Relaxed structures: Cu2CdSnTe4

The Cu and Sn atoms of Cu2CdSnTe4 were arranged in different patterns on the sites that they share. All patterns used one cell of 16 atoms with 6 of these sites, and the atoms and the lattice relaxed.

Cu2CdSnTe4 (I-42m), relaxed in r2SCAN:
{"group": "I-42m", "cell": {"a": 6.255, "c": 12.371}, "sites": [["Cd", "2a", 0, 0, 0], ["Cu", "4d", 0, 0.5, 0.25], ["Sn", "2b", 0, 0, 0.5], ["Te", "8i", 0.2475, 0.2475, 0.3583]]}

Cu2CdSnTe4 (I-4), relaxed in r2SCAN:
{"group": "I-4", "cell": {"a": 6.229, "c": 12.464}, "sites": [["Cd", "2a", 0, 0, 0], ["Cu", "2b", 0, 0, 0.5], ["Cu", "2c", 0, 0.5, 0.25], ["Sn", "2d", 0, 0.5, 0.75], ["Te", "8g", 0.2163, 0.7518, 0.3755]]}

Cu2CdSnTe4 (P1), relaxed in r2SCAN:
16
Lattice="-3.137 3.1322 6.214 3.1132 -3.1224 6.1971 6.2572 6.2616 -0.0071" pbc="T T T"
Te 4.591 4.868 1.655
Te 1.531 1.596 1.803
Te 1.55 4.669 4.389
Te -1.419 1.427 4.528
Te 4.533 1.456 4.562
Te 1.565 -1.28 4.717
Cd -2.944 3.137 6.038
Cu -0.025 0.096 6.21
Sn 0.022 6.135 6.213
Cd 2.913 3.155 6.388
Te 4.937 4.672 7.657
Te 1.401 1.414 7.864
Cu -0.034 3.048 9.216
Cu 2.992 0.007 9.309
Sn 3.285 6.255 9.31
Cu 6.204 3.248 9.404

Cu2CdSnTe4 (P1), relaxed in PBEsol (doubtful: it relaxed to a cell whose proportions differ from the given one's by over 8%):
16
Lattice="-3.1083 3.1006 6.1618 3.0826 -3.0907 6.1438 6.1915 6.1918 -0.008" pbc="T T T"
Te 4.535 4.848 1.648
Te 1.494 1.563 1.807
Te 1.543 4.6 4.333
Te -1.399 1.412 4.49
Te 4.453 1.434 4.512
Te 1.575 -1.245 4.688
Cd -2.934 3.095 6.002
Cu -0.023 0.091 6.154
Sn 0.013 6.071 6.163
Cd 2.898 3.117 6.32
Te 4.912 4.604 7.576
Te 1.382 1.397 7.8
Cu -0.038 3.018 9.13
Cu 2.961 0.012 9.229
Sn 3.248 6.189 9.231
Cu 6.131 3.214 9.332
